Relaxed structures: WB

Biaxial strain was applied to WB in the (001) plane. Positive strain is tensile. The atoms and the rest of the lattice relaxed, so that the only stress is the imposed one.

WB (I41/amd), -1.6% biaxial strain in the (001) plane, relaxed in r2SCAN (VASP):
{"group": "I4_1/amd", "origin": 2, "cell": {"a": 3.082, "c": 17.151}, "sites": [["B", "8e", 0, 0.25, 0.2194], ["W", "8e", 0, 0.25, 0.0718]]}

WB (I41/amd), -1.6% biaxial strain in the (001) plane, relaxed in PBEsol (VASP):
{"group": "I4_1/amd", "origin": 2, "cell": {"a": 3.073, "c": 17.116}, "sites": [["B", "8e", 0, 0.25, 0.0308], ["W", "8e", 0, 0.25, 0.1782]]}

WB (I41/amd), -0.8% biaxial strain in the (001) plane, relaxed in r2SCAN (VASP):
{"group": "I4_1/amd", "origin": 2, "cell": {"a": 3.108, "c": 17.021}, "sites": [["B", "8e", 0, 0.25, 0.0309], ["W", "8e", 0, 0.25, 0.1781]]}

WB (I41/amd), -0.8% biaxial strain in the (001) plane, relaxed in PBEsol (VASP):
{"group": "I4_1/amd", "origin": 2, "cell": {"a": 3.098, "c": 16.987}, "sites": [["B", "8e", 0, 0.25, 0.031], ["W", "8e", 0, 0.25, 0.1781]]}

WB (I41/amd), +0.8% biaxial strain in the (001) plane, relaxed in r2SCAN (VASP):
{"group": "I4_1/amd", "origin": 2, "cell": {"a": 3.158, "c": 16.801}, "sites": [["B", "8e", 0, 0.25, 0.0313], ["W", "8e", 0, 0.25, 0.178]]}

WB (I41/amd), +0.8% biaxial strain in the (001) plane, relaxed in PBEsol (VASP):
{"group": "I4_1/amd", "origin": 2, "cell": {"a": 3.148, "c": 16.761}, "sites": [["B", "8e", 0, 0.25, 0.0314], ["W", "8e", 0, 0.25, 0.178]]}

WB (I41/amd), +1.6% biaxial strain in the (001) plane, relaxed in r2SCAN (VASP):
{"group": "I4_1/amd", "origin": 2, "cell": {"a": 3.183, "c": 16.706}, "sites": [["B", "8e", 0, 0.25, 0.0315], ["W", "8e", 0, 0.25, 0.178]]}

WB (I41/amd), +1.6% biaxial strain in the (001) plane, relaxed in PBEsol (VASP):
{"group": "I4_1/amd", "origin": 2, "cell": {"a": 3.172, "c": 16.664}, "sites": [["B", "8e", 0, 0.25, 0.2184], ["W", "8e", 0, 0.25, 0.072]]}

WB (I41/amd), +1.6% biaxial strain in the (001) plane, other dimensions held, relaxed in r2SCAN (VASP):
{"group": "I4_1/amd", "origin": 2, "cell": {"a": 3.183, "c": 16.905}, "sites": [["B", "8e", 0, 0.25, 0.0313], ["W", "8e", 0, 0.25, 0.1781]]}

WB (I41/amd), +1.6% biaxial strain in the (001) plane, other dimensions held, relaxed in PBEsol (VASP):
{"group": "I4_1/amd", "origin": 2, "cell": {"a": 3.172, "c": 16.869}, "sites": [["B", "8e", 0, 0.25, 0.2186], ["W", "8e", 0, 0.25, 0.0719]]}
